Relaxed structures: HfTiSe4

Biaxial strain was applied to HfTiSe4 in the (001) plane. Positive strain is tensile. Indices refer to the conventional cell of the ordered crystal (C2/m). The atoms and the rest of the lattice relaxed, so that the only stress is the imposed one.

HfTiSe4 (C2/m), -0.75% biaxial strain in the (001) plane, relaxed in PBE+D3(BJ) (VASP):
{"group": "C2/m", "cell": {"a": 13.357, "b": 3.577, "c": 6.256, "beta": 117.11}, "sites": [["Hf", "2d", 0, 0.5, 0.5], ["Se", "4i", 0.1307, 0.5, 0.2858], ["Se", "4i", 0.1337, 0, 0.8073], ["Ti", "2a", 0, 0, 0]]}

HfTiSe4 (C2/m), -1.5% biaxial strain in the (001) plane, relaxed in PBE+D3(BJ) (VASP):
{"group": "C2/m", "cell": {"a": 13.256, "b": 3.55, "c": 6.269, "beta": 116.76}, "sites": [["Hf", "2d", 0, 0.5, 0.5], ["Se", "4i", 0.1315, 0.5, 0.2848], ["Se", "4i", 0.1346, 0, 0.8064], ["Ti", "2a", 0, 0, 0]]}

HfTiSe4 (C2/m), -2.25% biaxial strain in the (001) plane, relaxed in PBE+D3(BJ) (VASP):
{"group": "C2/m", "cell": {"a": 13.155, "b": 3.523, "c": 6.281, "beta": 116.43}, "sites": [["Hf", "2d", 0, 0.5, 0.5], ["Se", "4i", 0.1322, 0.5, 0.2839], ["Se", "4i", 0.1354, 0, 0.8056], ["Ti", "2a", 0, 0, 0]]}

HfTiSe4 (C2/m), -2.25% biaxial strain in the (001) plane, other dimensions held, relaxed in PBE+D3(BJ) (VASP):
{"group": "C2/m", "cell": {"a": 13.155, "b": 3.523, "c": 6.214, "beta": 116.95}, "sites": [["Hf", "2d", 0, 0.5, 0.5], ["Se", "4i", 0.1334, 0.5, 0.2875], ["Se", "4i", 0.1364, 0, 0.8092], ["Ti", "2a", 0, 0, 0]]}
